Cu2PtSe4 (I-42m)

Cu2PtSe4 was modelled from Cu2SnSe4 (I-42m) by replacing Sn by Pt.

We optimised the atoms and lattice with plane-wave PBEsol in VASP, keeping the symmetry. For comparison we relaxed it with the machine-learned potential PET-MAD-S 1.6.

Computing times, on virtual CPUs of a shared server
Method | k-points | One run
PBEsol (VASP) | 9×9×9 | 2.4 min on 2 CPUs
PET-MAD-S 1.6 | n/a | under 1 s on 1 CPU
One run is the wall time to compute the 7-atom cell from scratch, at fixed geometry with those k-points, plus any analysis of its bands, orbitals and charges, which differs between methods.

The cell's proportions changed by 26% as it relaxed. A machine-learned potential finds that this structure, once disturbed, distorts and gains at least 33 meV per atom. The density of states is a broadened average over interpolated bands, and can be 20% or more from the value at the Fermi level itself.

The crystal is tetragonal (I-42m). Its primitive cell in POSCAR format:
Cu2PtSe4
1.0
-2.808 2.808 4.4081
2.808 -2.808 4.4081
2.808 2.808 -4.4081
Cu Se Pt
2 4 1
Direct
0.25 0.75 0.5
0.75 0.25 0.5
0.6769 0.1191 0
0.3231 0.3231 0.4421
0.8809 0.8809 0.5579
0.1191 0.6769 0
0.5 0.5 0

Formation energy (eV/atom): PBEsol gives −0.009, PET-MAD-S 1.6 gives −0.044
Volume per atom (Å³): PBEsol gives 19.86, PET-MAD-S 1.6 gives 21.18
Density of states at E_F (states/eV per atom): PBEsol gives 0.52

It has no band gap in PBEsol, and the states at the Fermi level are mainly Se p and Cu d.

At 0 K, PET-MAD-S 1.6 finds it unstable, with imaginary vibration at the zone centre (down to 53i cm⁻¹).